Relaxed structures: Si5CGe4

A uniaxial stress strained Si5CGe4 along [1-100]. Positive strain is tensile. Indices refer to the conventional cell of the ordered crystal (R3m). The atoms and the rest of the lattice relaxed, so that the only stress is the imposed one.

Si5CGe4 (R3m), relaxed in r2SCAN:
{"group": "R3m", "cell": {"a": 3.775, "c": 46.548}, "sites": [["C", "3a", 0, 0, 0.7493], ["Ge", "3a", 0, 0, 0.1455], ["Ge", "3a", 0, 0, 0.5485], ["Ge", "3a", 0, 0, 0.706], ["Ge", "3a", 0, 0, 0.9516], ["Si", "3a", 0, 0, 0.0943], ["Si", "3a", 0, 0, 0.3035], ["Si", "3a", 0, 0, 0.3538], ["Si", "3a", 0, 0, 0.4972], ["Si", "3a", 0, 0, 0.9003]]}

Si5CGe4 (R3m), +1% uniaxial strain along [1-100], relaxed in r2SCAN:
{"group": "Cm", "cell": {"a": 6.604, "b": 3.763, "c": 15.656, "beta": 98.17}, "sites": [["C", "2a", 0.2476, 0.5, 0.2478], ["Ge", "2a", 0.0494, 0.5, 0.6458], ["Ge", "2a", 0.1469, 0, 0.4367], ["Ge", "2a", 0.2044, 0.5, 0.1177], ["Ge", "2a", 0.4518, 0.5, 0.855], ["Si", "2a", 0.0968, 0, 0.2829], ["Si", "2a", 0.3022, 0, 0.9105], ["Si", "2a", 0.3538, 0, 0.0614], ["Si", "2a", 0.3997, 0.5, 0.7008], ["Si", "2a", 0.4973, 0, 0.4914]]}

Si5CGe4 (R3m), +1% uniaxial strain along [1-100], relaxed in PBEsol:
{"group": "Cm", "cell": {"a": 6.585, "b": 3.751, "c": 15.658, "beta": 98.17}, "sites": [["C", "2a", 0.2482, 0.5, 0.2485], ["Ge", "2a", 0.0492, 0.5, 0.6453], ["Ge", "2a", 0.1464, 0, 0.4358], ["Ge", "2a", 0.2051, 0.5, 0.1188], ["Ge", "2a", 0.4519, 0.5, 0.8549], ["Si", "2a", 0.0961, 0, 0.2819], ["Si", "2a", 0.3024, 0, 0.9111], ["Si", "2a", 0.3542, 0, 0.0617], ["Si", "2a", 0.3996, 0.5, 0.701], ["Si", "2a", 0.4968, 0, 0.4911]]}

Si5CGe4 (R3m), +2% uniaxial strain along [1-100], relaxed in r2SCAN:
{"group": "Cm", "cell": {"a": 6.669, "b": 3.75, "c": 15.642, "beta": 98.31}, "sites": [["C", "2a", 0.2545, 0, 0.7523], ["Ge", "2a", 0.0481, 0, 0.1448], ["Ge", "2a", 0.2971, 0, 0.8825], ["Ge", "2a", 0.3515, 0.5, 0.5631], ["Ge", "2a", 0.4497, 0, 0.354], ["Si", "2a", 0.0024, 0.5, 0.5087], ["Si", "2a", 0.1008, 0, 0.2993], ["Si", "2a", 0.1464, 0.5, 0.9385], ["Si", "2a", 0.1992, 0.5, 0.0897], ["Si", "2a", 0.4003, 0.5, 0.7171]]}

Si5CGe4 (R3m), +2% uniaxial strain along [1-100], relaxed in PBEsol:
{"group": "Cm", "cell": {"a": 6.65, "b": 3.737, "c": 15.645, "beta": 98.35}, "sites": [["C", "2a", 0.2464, 0.5, 0.2485], ["Ge", "2a", 0.0501, 0.5, 0.6454], ["Ge", "2a", 0.1477, 0, 0.4359], ["Ge", "2a", 0.2038, 0.5, 0.1186], ["Ge", "2a", 0.4521, 0.5, 0.8551], ["Si", "2a", 0.0986, 0, 0.2819], ["Si", "2a", 0.301, 0, 0.911], ["Si", "2a", 0.3547, 0, 0.0617], ["Si", "2a", 0.3989, 0.5, 0.7009], ["Si", "2a", 0.4967, 0, 0.491]]}

Si5CGe4 (R3m), +3% uniaxial strain along [1-100], relaxed in r2SCAN:
{"group": "Cm", "cell": {"a": 6.735, "b": 3.738, "c": 15.628, "beta": 98.44}, "sites": [["C", "2a", 0.2426, 0.5, 0.2476], ["Ge", "2a", 0.0512, 0.5, 0.6461], ["Ge", "2a", 0.1503, 0, 0.4371], ["Ge", "2a", 0.2014, 0.5, 0.1174], ["Ge", "2a", 0.4518, 0.5, 0.8553], ["Si", "2a", 0.1031, 0, 0.2829], ["Si", "2a", 0.2994, 0, 0.9102], ["Si", "2a", 0.3534, 0, 0.0616], ["Si", "2a", 0.3988, 0.5, 0.7006], ["Si", "2a", 0.4981, 0, 0.4912]]}

Si5CGe4 (R3m), +3% uniaxial strain along [1-100], relaxed in PBEsol:
{"group": "Cm", "cell": {"a": 6.716, "b": 3.723, "c": 15.632, "beta": 98.5}, "sites": [["C", "2a", 0.244, 0.5, 0.2484], ["Ge", "2a", 0.051, 0.5, 0.6455], ["Ge", "2a", 0.1491, 0, 0.4361], ["Ge", "2a", 0.2026, 0.5, 0.1185], ["Ge", "2a", 0.4522, 0.5, 0.8552], ["Si", "2a", 0.1015, 0, 0.2818], ["Si", "2a", 0.2995, 0, 0.9109], ["Si", "2a", 0.355, 0, 0.0618], ["Si", "2a", 0.3984, 0.5, 0.7008], ["Si", "2a", 0.4968, 0, 0.4909]]}

Si5CGe4 (R3m), +3% uniaxial strain along [1-100], other dimensions held, relaxed in r2SCAN:
{"group": "Cm", "cell": {"a": 6.735, "b": 3.775, "c": 15.678, "beta": 98.23}, "sites": [["C", "2a", 0.2437, 0.5, 0.2473], ["Ge", "2a", 0.0508, 0.5, 0.6462], ["Ge", "2a", 0.1496, 0, 0.4373], ["Ge", "2a", 0.2021, 0.5, 0.1172], ["Ge", "2a", 0.4519, 0.5, 0.8554], ["Si", "2a", 0.1012, 0, 0.2829], ["Si", "2a", 0.3002, 0, 0.9102], ["Si", "2a", 0.3533, 0, 0.0616], ["Si", "2a", 0.3992, 0.5, 0.7006], ["Si", "2a", 0.4981, 0, 0.4912]]}

Si5CGe4 (R3m), +3% uniaxial strain along [1-100], other dimensions held, relaxed in PBEsol:
{"group": "Cm", "cell": {"a": 6.716, "b": 3.764, "c": 15.681, "beta": 98.21}, "sites": [["C", "2a", 0.2553, 0, 0.7519], ["Ge", "2a", 0.0479, 0, 0.1447], ["Ge", "2a", 0.2969, 0, 0.8817], ["Ge", "2a", 0.3514, 0.5, 0.5636], ["Ge", "2a", 0.4494, 0, 0.3543], ["Si", "2a", 0.0029, 0.5, 0.5091], ["Si", "2a", 0.1011, 0, 0.2993], ["Si", "2a", 0.1455, 0.5, 0.9382], ["Si", "2a", 0.1996, 0.5, 0.0892], ["Si", "2a", 0.4001, 0.5, 0.7181]]}
